Relaxed structures: CuAlO2

In CuAlO2, one Al atom in 7 was replaced by Ni, As or Se. All runs used one cell of 28 atoms, in which the atoms and the lattice relaxed.

Ni substituting for Al in CuAlO2 (R-3m), 1 in 7, spin-polarized, relaxed in r2SCAN:
{"group": "R-3", "cell": {"a": 7.576, "c": 16.896}, "sites": [["Al", "18f", 0.0477, 0.2387, 0.1668], ["Cu", "3a", 0, 0, 0], ["Cu", "18f", 0.0492, 0.2461, 0.6669], ["Ni", "3b", 0, 0, 0.5], ["O", "6c", 0, 0, 0.1101], ["O", "18f", 0.0464, 0.2373, 0.7761], ["O", "18f", 0.0505, 0.2518, 0.5588]]}

Ni substituting for Al in CuAlO2 (R-3m), 1 in 7, spin-polarized, relaxed in PBEsol:
{"group": "R-3", "cell": {"a": 7.555, "c": 16.887}, "sites": [["Al", "18f", 0.0478, 0.8091, 0.6667], ["Cu", "3b", 0, 0, 0.5], ["Cu", "18f", 0.0487, 0.8063, 0.1668], ["Ni", "3a", 0, 0, 0], ["O", "6c", 0, 0, 0.3904], ["O", "18f", 0.0471, 0.8094, 0.2761], ["O", "18f", 0.0493, 0.8035, 0.0585]]}

Ni substituting for Al in CuAlO2 (R-3m), 1 in 7, spin-polarized, relaxed in r2SCAN+rVV10:
{"group": "R-3", "cell": {"a": 7.549, "c": 16.879}, "sites": [["Al", "18f", 0.0478, 0.2388, 0.1668], ["Cu", "3a", 0, 0, 0], ["Cu", "18f", 0.0489, 0.2454, 0.667], ["Ni", "3b", 0, 0, 0.5], ["O", "6c", 0, 0, 0.1099], ["O", "18f", 0.0464, 0.2373, 0.7761], ["O", "18f", 0.0505, 0.2514, 0.5589]]}

As substituting for Al in CuAlO2 (R-3m), 1 in 7, relaxed in r2SCAN:
{"group": "R-3", "cell": {"a": 7.684, "c": 17.003}, "sites": [["Al", "18f", 0.0425, 0.8102, 0.6668], ["As", "3a", 0, 0, 0], ["Cu", "3b", 0, 0, 0.5], ["Cu", "18f", 0.0491, 0.8012, 0.1678], ["O", "6c", 0, 0, 0.3893], ["O", "18f", 0.0441, 0.8076, 0.2768], ["O", "18f", 0.0531, 0.7899, 0.0592]]}

As substituting for Al in CuAlO2 (R-3m), 1 in 7, relaxed in PBEsol:
{"group": "R-3", "cell": {"a": 7.69, "c": 16.961}, "sites": [["Al", "18f", 0.0426, 0.2326, 0.1668], ["As", "3b", 0, 0, 0.5], ["Cu", "3a", 0, 0, 0], ["Cu", "18f", 0.0492, 0.248, 0.6678], ["O", "6c", 0, 0, 0.1103], ["O", "18f", 0.0439, 0.2364, 0.7766], ["O", "18f", 0.053, 0.2627, 0.5595]]}

As substituting for Al in CuAlO2 (R-3m), 1 in 7, relaxed in r2SCAN+rVV10:
{"group": "R-3", "cell": {"a": 7.658, "c": 16.982}, "sites": [["Al", "18f", 0.0425, 0.2324, 0.1668], ["As", "3b", 0, 0, 0.5], ["Cu", "3a", 0, 0, 0], ["Cu", "18f", 0.0489, 0.2474, 0.6678], ["O", "6c", 0, 0, 0.1105], ["O", "18f", 0.044, 0.2364, 0.7768], ["O", "18f", 0.0531, 0.2633, 0.5594]]}

As substituting for Al in CuAlO2 (R-3m), 1 in 7, relaxed in HISS:
{"group": "R-3", "cell": {"a": 7.686, "c": 16.913}, "sites": [["Al", "18f", 0.0424, 0.8103, 0.6668], ["As", "3a", 0, 0, 0], ["Cu", "3b", 0, 0, 0.5], ["Cu", "18f", 0.0488, 0.8026, 0.1677], ["O", "6c", 0, 0, 0.3893], ["O", "18f", 0.0446, 0.8081, 0.2768], ["O", "18f", 0.0529, 0.7911, 0.0587]]}

Se substituting for Al in CuAlO2 (R-3m), 1 in 7, spin-polarized, relaxed in r2SCAN:
{"group": "R-3", "cell": {"a": 7.751, "c": 16.891}, "sites": [["Al", "18f", 0.0406, 0.23, 0.1674], ["Cu", "3a", 0, 0, 0], ["Cu", "18f", 0.0507, 0.2481, 0.6662], ["O", "6c", 0, 0, 0.1112], ["O", "18f", 0.0453, 0.2362, 0.7755], ["O", "18f", 0.0558, 0.2717, 0.5573], ["Se", "3b", 0, 0, 0.5]]}

Se substituting for Al in CuAlO2 (R-3m), 1 in 7, spin-polarized, relaxed in PBEsol:
{"group": "R-3", "cell": {"a": 7.757, "c": 16.843}, "sites": [["Al", "18f", 0.0406, 0.2303, 0.1673], ["Cu", "3a", 0, 0, 0], ["Cu", "18f", 0.0508, 0.2478, 0.6662], ["O", "6c", 0, 0, 0.1108], ["O", "18f", 0.045, 0.2361, 0.7753], ["O", "18f", 0.0557, 0.2711, 0.5575], ["Se", "3b", 0, 0, 0.5]]}

Se substituting for Al in CuAlO2 (R-3m), 1 in 7, spin-polarized, relaxed in r2SCAN+rVV10:
{"group": "R-3", "cell": {"a": 7.724, "c": 16.868}, "sites": [["Al", "18f", 0.0406, 0.2301, 0.1674], ["Cu", "3a", 0, 0, 0], ["Cu", "18f", 0.0505, 0.2477, 0.6662], ["O", "6c", 0, 0, 0.1111], ["O", "18f", 0.045, 0.2361, 0.7755], ["O", "18f", 0.0557, 0.2718, 0.5574], ["Se", "3b", 0, 0, 0.5]]}

Se substituting for Al in CuAlO2 (R-3m), 1 in 7, spin-polarized, relaxed in HISS:
{"group": "R-3", "cell": {"a": 7.745, "c": 16.8}, "sites": [["Al", "18f", 0.0406, 0.2298, 0.1674], ["Cu", "3a", 0, 0, 0], ["Cu", "18f", 0.05, 0.2454, 0.6657], ["O", "6c", 0, 0, 0.1112], ["O", "18f", 0.0462, 0.2361, 0.7754], ["O", "18f", 0.0551, 0.2685, 0.5561], ["Se", "3b", 0, 0, 0.5]]}
